Relaxed structures: Fe3CoPt3Ni5

In Fe3CoPt3Ni5, every Pt atom was replaced by Mn or Pd. Each began in the structure of Fe3CoPt3Ni5, and the atoms and the lattice relaxed within its symmetry.

Fe3CoPt3Ni5 (Pmm2), spin-polarized, relaxed in optB86b-vdW (VASP):
{"group": "Pmm2", "cell": {"a": 3.66, "b": 3.668, "c": 10.894}, "sites": [["Co", "1c", 0.5, 0, 0.5044], ["Fe", "1a", 0, 0, 0.0054], ["Fe", "1a", 0, 0, 0.3263], ["Fe", "1a", 0, 0, 0.6693], ["Ni", "1b", 0, 0.5, 0.1575], ["Ni", "1c", 0.5, 0, 0.1572], ["Ni", "1c", 0.5, 0, 0.8383], ["Ni", "1d", 0.5, 0.5, 0.0037], ["Ni", "1d", 0.5, 0.5, 0.6707], ["Pt", "1b", 0, 0.5, 0.5058], ["Pt", "1b", 0, 0.5, 0.8377], ["Pt", "1d", 0.5, 0.5, 0.3236]]}

Fe3CoPd3Ni5 (Pmm2), spin-polarized, relaxed in optB86b-vdW (VASP):
{"group": "Pmm2", "cell": {"a": 3.626, "b": 3.668, "c": 10.848}, "sites": [["Co", "1c", 0.5, 0, 0.5054], ["Fe", "1a", 0, 0, 0.0053], ["Fe", "1a", 0, 0, 0.3266], ["Fe", "1a", 0, 0, 0.6687], ["Ni", "1b", 0, 0.5, 0.1576], ["Ni", "1c", 0.5, 0, 0.1579], ["Ni", "1c", 0.5, 0, 0.8376], ["Ni", "1d", 0.5, 0.5, 0.0042], ["Ni", "1d", 0.5, 0.5, 0.6698], ["Pd", "1b", 0, 0.5, 0.5047], ["Pd", "1b", 0, 0.5, 0.8371], ["Pd", "1d", 0.5, 0.5, 0.3249]]}
